Tetragonal FeAu5Ag2 from first principles

This crystal was modelled from MnAu5Ag2 (I4/mmm) by replacing Mn by Fe.

PBEsol: plane-wave DFT (VASP), gave the structure
HSE06: hybrid DFT (our DFT code), at the PBEsol geometry
SevenNet-0: machine-learned potential, relaxed for itself

Computing times, on virtual CPUs of a shared AMD EPYC server
Method | k-points | One run
PBEsol (VASP) | 10×10×10 | not given
mBEEF (VASP) | 10×10×10 | not given
r2SCAN+rVV10 (our DFT code) | 10×10×10 | 1.8 min on 2 CPUs
HSE06 (our DFT code) | 8×8×8 | 2.1 min on 16 CPUs
SevenNet-0 | n/a | under 1 s on 1 CPU
PBEsol+DMFT (w2dynamics) | 10×10×10 | not given
One run is the wall time to compute the 8-atom cell from scratch, at fixed geometry with those k-points, plus any analysis of its bands, orbitals and charges, which differs between methods. DMFT's k-points and times are for primitive cells, which can have fewer atoms, and one run covers its bands and all the iterations of its loop.

The anisotropy is the energy with the spins across an axis, as a mean over such directions, less that with them along it. Here that axis is the crystal's main axis of symmetry. It is the spin-orbit part alone, with no dipolar or shape energy, for a perfectly ordered crystal at 0 K, from the magnetic force theorem on a finer k-mesh than the one listed (in the first method, 16×16×16). In tests on 17 metals, PBEsol gave the measured sign for 16, but came within a factor of two for only 10. HSE06 tends to make a metal's bands too wide and its moments too large, so a GGA is often nearer to measurement. The spins were started parallel, and another order may lie lower.

Method | Formation energy (eV/atom) | Spin moment per atom (μB) | Volume per atom (Å³) | Magnetocrystalline anisotropy (positive for an easy axis), in meV/atom
PBEsol | 0.044 | 0.41 | 16.32 | −0.009
HSE06 | n/a | 0.45 | n/a | n/a
SevenNet-0 | 0.057 | n/a | 17.37 | n/a

It has no band gap in PBEsol. It has none in HSE06 either. Dynamical mean-field theory (PBEsol+DMFT in w2dynamics; U = 6.6 eV and J = 0.82 eV on Fe d) describes the paramagnet at 600 K. Such results depend on U and J. The paramagnet is a bad metal, in which d electrons of Fe scatter too strongly to form quasiparticles, so it has no mass enhancement. It has unscreened d moments of up to 2.8 μB.

At 0 K, PBEsol in our DFT code finds no imaginary vibration at the zone centre, though SevenNet-0 finds it unstable, with imaginary vibration at the zone centre (down to 63i cm⁻¹). In PBEsol it is unstable against its elements.

The crystal is tetragonal (I4/mmm). Its primitive cell in POSCAR format:
FeAu5Ag2
1.0
0 -4.0186 0
-4.0186 0 0
2.0093 -2.0093 -8.0831
Fe Ag Au
1 2 5
Direct
0 0 0
0.251 0.749 0.4979
0.749 0.251 0.5021
0.5 0.5 0
0.6215 0.8785 0.757
0.3785 0.1215 0.243
0.1215 0.3785 0.757
0.8785 0.6215 0.243